Relaxed structures: ZnP2

The outermost plane of P on both faces of a (001) film of ZnP2 was replaced by As or Sb. The film has 18 atoms in its cell. They relaxed, at the in-plane lattice that an earlier step gave it.

A (001) film of ZnP2, about 14 Å thick, relaxed in PBEsol (GPAW):
18
Lattice="5.027 0 0 0 5.027 0 0 0 24.924" pbc="T T F"
P 3.648 4.008 6.464
Zn 2.059 0.624 6.91
P 2.664 2.639 7.841
P 0.049 4.99 7.876
P 1.002 3.453 9.084
Zn 4.359 1.766 9.235
Zn 1.737 4.383 11.093
P 3.42 1.027 11.24
P 4.996 0.136 12.449
P 2.545 2.649 12.475
P 4.12 3.541 13.684
Zn 0.777 1.87 13.831
Zn 3.182 4.279 15.689
P 1.512 0.94 15.84
P 2.464 2.477 17.048
P 4.877 0.125 17.083
Zn 0.455 3.138 18.014
P 3.892 1.495 18.46

A (001) film of ZnP2, about 14 Å thick, with As for the outermost P, relaxed in PBEsol (GPAW):
18
Lattice="5.027 0 0 0 5.027 0 0 0 24.9837" pbc="T T F"
As 3.667 3.981 6.346
Zn 2.04 0.642 6.918
P 2.642 2.618 7.885
P 0.063 5.013 7.905
P 0.991 3.464 9.108
Zn 4.348 1.775 9.268
Zn 1.737 4.379 11.12
P 3.421 1.023 11.272
P 4.997 0.132 12.48
P 2.543 2.645 12.504
P 4.119 3.536 13.712
Zn 0.776 1.866 13.863
Zn 3.192 4.289 15.716
P 1.523 0.95 15.875
P 4.899 0.105 17.098
P 2.451 2.499 17.078
Zn 0.474 3.155 18.065
As 3.873 1.467 18.638

A (001) film of ZnP2, about 14 Å thick, with Sb for the outermost P, relaxed in PBEsol (GPAW):
18
Lattice="5.027 0 0 0 5.027 0 0 0 24.9837" pbc="T T F"
Sb 3.697 3.934 6.122
Zn 2 0.679 6.876
P 0.075 0.01 7.909
P 2.618 2.592 7.91
P 0.979 3.475 9.105
Zn 4.345 1.786 9.276
Zn 1.737 4.376 11.118
P 3.421 1.019 11.273
P 4.999 0.129 12.481
P 2.542 2.642 12.503
P 4.12 3.532 13.71
Zn 0.776 1.863 13.866
Zn 3.196 4.299 15.708
P 1.534 0.961 15.879
P 4.922 0.079 17.074
P 2.439 2.524 17.075
Zn 0.514 3.193 18.108
Sb 3.844 1.421 18.862
